Relaxed structures: LaRuIrGa2

Films of LaRuIrGa2 with (100) faces were cut to different thicknesses. Each has the bulk's composition, and bare surfaces. The in-plane lattice was held at the bulk's, and all atoms relaxed.

LaRuIrGa2 (I-4m2), relaxed in PBEsol (VASP):
{"group": "I-4m2", "cell": {"a": 4.361, "c": 9.652}, "sites": [["Ga", "4e", 0, 0, 0.3682], ["Ir", "2c", 0, 0.5, 0.25], ["La", "2a", 0, 0, 0], ["Ru", "2d", 0, 0.5, 0.75]]}

The (100) surface of LaRuIrGa2 (I-4m2), 4.4 Å film, relaxed in PBEsol (VASP):
10
Lattice="9.6516 0 0 0 4.3611 0 0 0 15.1805" pbc="T T F"
Ga 1.335 2.181 6.038
Ga 8.342 2.181 6.007
La 4.857 2.181 6.745
Ir 7.418 0 6.891
Ru 2.178 0 6.994
Ru 7.004 2.181 8.187
Ir 2.592 2.181 8.29
La 0.031 0 8.435
Ga 6.16 0 9.143
Ga 3.516 0 9.173

The (100) surface of LaRuIrGa2 (I-4m2), 6.5 Å film, relaxed in PBEsol (VASP):
15
Lattice="9.6516 0 0 0 4.3611 0 0 0 17.3611" pbc="T T F"
Ga 1.308 2.181 6.37
Ga 8.329 2.181 6.369
Ru 2.421 0 6.601
La 4.93 2.181 6.582
Ir 7.276 0 6.717
La 0.087 0 8.681
Ga 3.536 0 8.681
Ga 5.946 0 8.681
Ir 2.364 2.181 8.681
Ru 7.102 2.181 8.681
Ir 7.276 0 10.644
Ru 2.421 0 10.76
La 4.93 2.181 10.779
Ga 1.308 2.181 10.991
Ga 8.329 2.181 10.992

The (100) surface of LaRuIrGa2 (I-4m2), 8.7 Å film, relaxed in PBEsol (VASP):
20
Lattice="9.6516 0 0 0 4.3611 0 0 0 19.5416" pbc="T T F"
Ga 1.41 2.181 6.221
Ga 8.372 2.181 6.224
Ru 2.606 0 6.649
La 4.779 2.181 6.644
Ir 7.299 0 6.859
La 0.047 0 8.444
Ru 7.107 2.181 8.475
Ir 2.381 2.181 8.572
Ga 3.48 0 8.926
Ga 5.951 0 8.888
Ga 8.306 2.181 10.616
Ga 1.126 2.181 10.654
Ir 7.207 0 10.97
Ru 2.281 0 11.066
La 4.873 2.181 11.098
Ir 2.473 2.181 12.682
La 9.605 0 12.897
Ru 7.432 2.181 12.893
Ga 3.546 0 13.317
Ga 6.236 0 13.321
